CdSn3S3Te (Pmm2)

This crystal was built from MgPb3S3Te (Pmm2; itself made from PbS by substitution) by replacing Pb by Sn, then replacing Mg by Cd.

VASP relaxed the cell in PBEsol, with PBE PAW potentials (S, Cd, Sn_d, Te), a 450 eV cutoff, Gaussian smearing of 0.1 eV. A copy was also relaxed with the machine-learned potential PET-MAD-S 1.6.

Computing times, on virtual CPUs of a shared server
Method | k-points | One run
PBEsol (VASP) | 10×7×5 | 3.1 min on 2 CPUs
r2SCAN (VASP) | 10×7×5 | 5.7 min on 2 CPUs
PET-MAD-S 1.6 | n/a | under 1 s on 1 CPU
One run is the wall time to compute the 8-atom cell from scratch, at fixed geometry with those k-points, plus any analysis of its bands, orbitals and charges, which differs between methods.

A machine-learned potential finds that this structure, once disturbed, distorts and gains at least 23 meV per atom. The density of states is a broadened average over interpolated bands, and can be 20% or more from the value at the Fermi level itself. The orbitals' densities at the program's own Fermi level add up to more than the PBEsol density of states. Two such values in three are over 10% too low, and some by half. The formation energy's elemental references include the S8 molecule.

Orthorhombic, Pmm2 (No. 25), with a = 4.088 Å, b = 5.923 Å, c = 8.163 Å
Cd 1a (0, 0, 0.025)
S 1b (0, 1/2, 0.506), 1b (0, 1/2, 0.008), 1c (1/2, 0, 0.237)
Te 1c (1/2, 0, 0.766)
Sn 1a (0, 0, 0.482), 1d (1/2, 1/2, 0.741), 1d (1/2, 1/2, 0.234)

Property | PBEsol | PET-MAD-S 1.6
Formation energy (eV/atom) | −0.379 | −0.423
Volume per atom (Å³) | 24.71 | 25.99
Density of states at E_F (states/eV per atom) | 0.11 | n/a

It has no band gap in PBEsol.

At 0 K, PET-MAD-S 1.6 finds it unstable, with imaginary vibration at the zone centre (down to 117i cm⁻¹).